Crystal record: Ga4Al3NP6 (R3m)

The starting structure is that of GaP (F-43m), with 1/7 of the P replaced by N and 3/7 of the Ga replaced by Al in one ordered arrangement.

How was it computed?
The geometry is from r2SCAN (VASP, 520 eV cutoff) under symmetry constraints. Single-point runs followed with G0W0@HSE06 (VASP).

Computing times, on virtual CPUs of a shared Intel Xeon server
Method | k-points | One run
r2SCAN (VASP) | 8×8×8 | 4.5 min on 16 CPUs
HSE06 (VASP) | 4×4×4 | 45 min on 16 CPUs
G0W0@HSE06 (VASP) | 3×3×3 | 1.8 h on 16 CPUs
evGW0@r2SCAN (VASP) | 3×3×3 | 45 min on 16 CPUs
One run is the wall time to compute the 14-atom cell from scratch, at fixed geometry with those k-points, plus any analysis of its bands, orbitals and charges, which differs between methods.

A machine-learned potential finds that this structure, once disturbed, distorts and gains at least 30 meV per atom. The G0W0@HSE06 gap is rough, as its basis and k-mesh aren't fully converged. The formation energy's elemental references include orthorhombic P.

Where are the atoms?
Trigonal, R3m (No. 160, hexagonal axes), with a = 3.761 Å, c = 64.766 Å
N 3a (0, 0, 0.4642)
Al 3a (0, 0, 0.0016), 3a (0, 0, 0.1381), 3a (0, 0, 0.8539)
P 3a (0, 0, 0.0381), 3a (0, 0, 0.7539), 3a (0, 0, 0.1744), 3a (0, 0, 0.8904), 3a (0, 0, 0.6062), 3a (0, 0, 0.3221)
Ga 3a (0, 0, 0.7177), 3a (0, 0, 0.4338), 3a (0, 0, 0.5699), 3a (0, 0, 0.2857)

What does the calculation predict?
Band gap (eV): r2SCAN gives 0.86, G0W0@HSE06 gives 1.54
Formation energy (eV/atom): r2SCAN gives −0.556
Volume per atom (Å³): r2SCAN gives 18.89
Harmonic-mean electron mass (m_e): r2SCAN gives 0.254

In r2SCAN the gap is direct; the valence edge is mainly P p. The self-consistent evGW0@r2SCAN in the program VASP gives a band gap of 1.43 eV. The tight-binding model GFN1-xTB disagrees on the volume per atom, giving 20.73 Å³. Local-orbital PBEsol in the program SIESTA disagrees on the band gap, giving 0.44 eV.

What is known of its stability?
At 0 K, the machine-learned potential MACE-MPA-0 finds no imaginary vibration in a supercell of 56 atoms.